Relaxed structures: Hf4ZrCo5

In Hf4ZrCo5, every Co atom was replaced by Mn, Ni or Ir. Each began in the structure of Hf4ZrCo5, and the atoms and the lattice relaxed within its symmetry.

Hf4ZrCo5 (P4/mmm), spin-polarized, relaxed in r2SCAN (VASP):
{"group": "P4/mmm", "cell": {"a": 3.169, "c": 15.879}, "sites": [["Co", "1d", 0.5, 0.5, 0.5], ["Co", "2h", 0.5, 0.5, 0.1039], ["Co", "2h", 0.5, 0.5, 0.3013], ["Hf", "2g", 0, 0, 0.2015], ["Hf", "2g", 0, 0, 0.4005], ["Zr", "1a", 0, 0, 0]]}

Hf4ZrNi5 (P4/mmm), unstable to distortion according to a learned potential, relaxed in PBEsol (VASP):
{"group": "P4/mmm", "cell": {"a": 3.128, "c": 15.845}, "sites": [["Hf", "2g", 0, 0, 0.2016], ["Hf", "2g", 0, 0, 0.4007], ["Ni", "1d", 0.5, 0.5, 0.5], ["Ni", "2h", 0.5, 0.5, 0.1102], ["Ni", "2h", 0.5, 0.5, 0.2995], ["Zr", "1a", 0, 0, 0]]}

Hf4ZrIr5 (P4/mmm), unstable to distortion according to a learned potential, relaxed in PBEsol (VASP):
{"group": "P4/mmm", "cell": {"a": 3.066, "c": 18.049}, "sites": [["Hf", "2g", 0, 0, 0.2009], ["Hf", "2g", 0, 0, 0.4001], ["Ir", "1d", 0.5, 0.5, 0.5], ["Ir", "2h", 0.5, 0.5, 0.1062], ["Ir", "2h", 0.5, 0.5, 0.2995], ["Zr", "1a", 0, 0, 0]]}

Hf4ZrIr5 (P4/mmm), held on the lattice of Hf4ZrCo5, relaxed in r2SCAN (VASP):
{"group": "P4/mmm", "cell": {"a": 3.168, "c": 15.879}, "sites": [["Hf", "2g", 0, 0, 0.2018], ["Hf", "2g", 0, 0, 0.4012], ["Ir", "1d", 0.5, 0.5, 0.5], ["Ir", "2h", 0.5, 0.5, 0.1066], ["Ir", "2h", 0.5, 0.5, 0.3032], ["Zr", "1a", 0, 0, 0]]}

Hf4ZrIr5 (P4/mmm), held on the lattice of Hf4ZrCo5, relaxed in PBEsol (VASP):
{"group": "P4/mmm", "cell": {"a": 3.113, "c": 15.615}, "sites": [["Hf", "2g", 0, 0, 0.201], ["Hf", "2g", 0, 0, 0.4008], ["Ir", "1d", 0.5, 0.5, 0.5], ["Ir", "2h", 0.5, 0.5, 0.1046], ["Ir", "2h", 0.5, 0.5, 0.3019], ["Zr", "1a", 0, 0, 0]]}
